Relaxed structures: CrSi2

Films of CrSi2 with (0001) faces were cut to different thicknesses. Each has the bulk's composition, and bare surfaces. The in-plane lattice was held at the bulk's, and all atoms relaxed.

The (0001) surface of CrSi2 (P6422), 6.3 Å film, relaxed in r2SCAN (VASP):
9
Lattice="4.3663 0 0 -2.1831 3.7813 0 0 0 17.2106" pbc="T T F"
Si 1.1 0.665 6.459
Si 1.083 3.117 6.459
Cr -1.092 1.891 6.657
Si 3.309 0.61 8.605
Cr 1.092 1.891 8.605
Si -1.126 3.171 8.605
Cr 2.183 0 10.553
Si 0.025 1.285 10.752
Si 2.158 2.496 10.752

The (0001) surface of CrSi2 (P6422), 6.3 Å film, relaxed in PBEsol (VASP):
9
Lattice="4.3667 0 0 -2.1834 3.7817 0 0 0 17.2106" pbc="T T F"
Si 1.102 0.665 6.445
Si 1.082 3.117 6.445
Cr -1.092 1.891 6.665
Si 3.307 0.612 8.605
Cr 1.092 1.891 8.605
Si -1.124 3.17 8.605
Cr 2.183 0 10.546
Si 0.025 1.286 10.766
Si 2.159 2.495 10.766

The (0001) surface of CrSi2 (P6422), 8.4 Å film, relaxed in r2SCAN (VASP):
12
Lattice="4.3663 0 0 -2.1831 3.7813 0 0 0 19.3159" pbc="T T F"
Si 1.097 0.67 6.455
Si 1.086 3.111 6.455
Cr -1.092 1.891 6.657
Si 3.284 0.602 8.602
Cr 1.092 1.891 8.619
Si -1.101 3.179 8.602
Cr 2.183 0 10.696
Si 0.02 1.238 10.714
Si 2.163 2.543 10.714
Cr -1.092 1.891 12.659
Si 1.129 0.615 12.861
Si 1.054 3.167 12.861

The (0001) surface of CrSi2 (P6422), 8.4 Å film, relaxed in PBEsol (VASP):
12
Lattice="4.3667 0 0 -2.1834 3.7817 0 0 0 19.3159" pbc="T T F"
Si 1.098 0.672 6.449
Si 1.085 3.11 6.449
Cr -1.092 1.891 6.673
Si 3.286 0.607 8.603
Cr 1.092 1.891 8.634
Si -1.103 3.175 8.603
Cr 2.183 0 10.682
Si 0.015 1.239 10.713
Si 2.168 2.543 10.713
Cr -1.092 1.891 12.643
Si 1.131 0.615 12.867
Si 1.052 3.167 12.867

The (0001) surface of CrSi2 (P6422), 10.5 Å film, relaxed in r2SCAN (VASP):
15
Lattice="4.3663 0 0 -2.1831 3.7813 0 0 0 21.4212" pbc="T T F"
Si 1.097 0.673 6.456
Si 1.087 3.108 6.456
Cr -1.092 1.891 6.658
Si 3.282 0.598 8.6
Cr 1.092 1.891 8.626
Si -1.099 3.184 8.6
Cr 2.183 0 10.711
Si 0 1.257 10.711
Si 2.183 2.525 10.711
Si 1.085 0.598 12.821
Cr -1.092 1.891 12.796
Si 1.099 3.184 12.821
Cr 1.092 1.891 14.764
Si 3.27 0.673 14.965
Si -1.087 3.108 14.965

The (0001) surface of CrSi2 (P6422), 10.5 Å film, relaxed in PBEsol (VASP):
15
Lattice="4.3667 0 0 -2.1834 3.7817 0 0 0 21.4212" pbc="T T F"
Si 1.097 0.673 6.45
Si 1.086 3.109 6.45
Cr -1.092 1.891 6.673
Si 3.283 0.6 8.602
Cr 1.092 1.891 8.64
Si -1.099 3.182 8.602
Cr 2.183 0 10.711
Si 0 1.257 10.711
Si 2.183 2.524 10.711
Si 1.084 0.6 12.819
Cr -1.092 1.891 12.781
Si 1.099 3.182 12.819
Cr 1.092 1.891 14.748
Si 3.269 0.673 14.971
Si -1.086 3.109 14.971

The (0001) surface of CrSi2 (P6422), 12.6 Å film, relaxed in r2SCAN (VASP) (doubtful):
18
Lattice="4.3663 0 0 -2.1831 3.7813 0 0 0 23.5265" pbc="T T F"
Si 1.096 0.674 6.458
Si 1.087 3.107 6.458
Cr -1.092 1.891 6.66
Si 3.28 0.597 8.602
Cr 1.092 1.891 8.628
Si -1.097 3.184 8.602
Cr 2.183 0 10.717
Si -0.004 1.256 10.709
Si 2.187 2.526 10.709
Si 1.089 0.625 12.817
Cr -1.092 1.891 12.809
Si 1.094 3.157 12.817
Si 3.306 0.642 14.924
Cr 1.092 1.891 14.899
Si -1.123 3.14 14.924
Cr 2.183 0 16.866
Si 0.036 1.286 17.068
Si 2.148 2.495 17.068

The (0001) surface of CrSi2 (P6422), 12.6 Å film, relaxed in PBEsol (VASP) (doubtful):
18
Lattice="4.3667 0 0 -2.1834 3.7817 0 0 0 23.5265" pbc="T T F"
Si 1.097 0.673 6.453
Si 1.087 3.108 6.453
Cr -1.092 1.891 6.672
Si 3.281 0.599 8.602
Cr 1.092 1.891 8.641
Si -1.098 3.182 8.602
Cr 2.183 0 10.722
Si -0.004 1.256 10.71
Si 2.187 2.525 10.71
Si 1.09 0.625 12.817
Cr -1.092 1.891 12.805
Si 1.093 3.157 12.817
Si 3.305 0.641 14.925
Cr 1.092 1.891 14.886
Si -1.121 3.141 14.925
Cr 2.183 0 16.854
Si 0.035 1.286 17.074
Si 2.148 2.495 17.074
